Tetragonal K2AgPO4 from first principles

This crystal was derived from Na2AgPO4 (I-42m) by replacing Na by K.

r2SCAN: meta-GGA DFT (VASP), gave the structure
HSE06: hybrid DFT (VASP), at the r2SCAN geometry
PBEsol: plane-wave DFT (VASP), relaxed for itself

Computing times, on virtual CPUs of a shared Intel Xeon server
Method | k-points | One run
r2SCAN (VASP) | 7×7×7 | 5.6 min on 1 CPU
PBEsol (VASP) | 7×7×7 | 2.2 min on 1 CPU
v2-sregTM (VASP) | 7×7×7 | 4.1 min on 1 CPU
HSE06 (VASP) | 4×4×4 | 6.6 min on 16 CPUs
One run is the wall time to compute the 8-atom cell from scratch, at fixed geometry with those k-points, plus any analysis of its bands, orbitals and charges, which differs between methods.

A machine-learned potential finds that this structure, once disturbed, distorts and gains at least 63 meV per atom. The formation energy's elemental references include orthorhombic P.

The crystal is tetragonal (I-42m). Its primitive cell in JSON:
{"lattice_angstrom": [[-2.4636, 2.4636, 5.4751], [2.4636, -2.4636, 5.4751], [2.4636, 2.4636, -5.4751]], "species": ["O", "O", "O", "O", "K", "K", "P", "Ag"], "fractional": [[0.237, 0.5968, 0.0], [0.4032, 0.4032, 0.6402], [0.5968, 0.237, 0.0], [0.763, 0.763, 0.3598], [0.25, 0.75, 0.5], [0.75, 0.25, 0.5], [0.5, 0.5, 0.0], [0.0, 0.0, 0.0]]}

Band gap (eV): r2SCAN gives 2.05, HSE06 gives 3.26, PBEsol gives 1.61
Formation energy (eV/atom): r2SCAN gives −1.945, PBEsol gives −1.798
Volume per atom (Å³): r2SCAN gives 16.62, PBEsol gives 16.41
Mean static permittivity: PBEsol gives 6.9
Harmonic-mean electron mass (m_e): r2SCAN gives 0.491, PBEsol gives 0.472
Harmonic-mean hole mass (m_e): r2SCAN gives 1.73, PBEsol gives 1.75

In r2SCAN the gap is indirect; the valence edge is mainly O p and Ag d.

At 0 K, PBEsol finds it unstable against strain.